Relaxed structures: BiOI

In BiOI, every I atom was replaced by Cl or Br. Each began in the structure of BiOI, and the atoms and the lattice relaxed within its symmetry.

BiOI (P4/nmm), relaxed in PBE+D3 (Quantum ESPRESSO):
{"group": "P4/nmm", "origin": 2, "cell": {"a": 4.022, "c": 9.26}, "sites": [["Bi", "2c", 0.25, 0.25, 0.8666], ["I", "2c", 0.25, 0.25, 0.3323], ["O", "2a", 0.25, 0.75, 0]]}

BiOCl (P4/nmm), relaxed in PBE+D3 (Quantum ESPRESSO):
{"group": "P4/nmm", "origin": 2, "cell": {"a": 3.911, "c": 7.493}, "sites": [["Bi", "2c", 0.25, 0.25, 0.8299], ["Cl", "2c", 0.25, 0.25, 0.3497], ["O", "2a", 0.25, 0.75, 0]]}

BiOBr (P4/nmm), relaxed in PBE+D3 (Quantum ESPRESSO):
{"group": "P4/nmm", "origin": 2, "cell": {"a": 3.946, "c": 8.251}, "sites": [["Bi", "2c", 0.25, 0.25, 0.8468], ["Br", "2c", 0.25, 0.25, 0.3424], ["O", "2a", 0.25, 0.75, 0]]}

BiOBr (P4/nmm), relaxed in r2SCAN+rVV10 (VASP):
{"group": "P4/nmm", "origin": 2, "cell": {"a": 3.919, "c": 8.154}, "sites": [["Bi", "2c", 0.25, 0.25, 0.847], ["Br", "2c", 0.25, 0.25, 0.3425], ["O", "2a", 0.25, 0.75, 0]]}
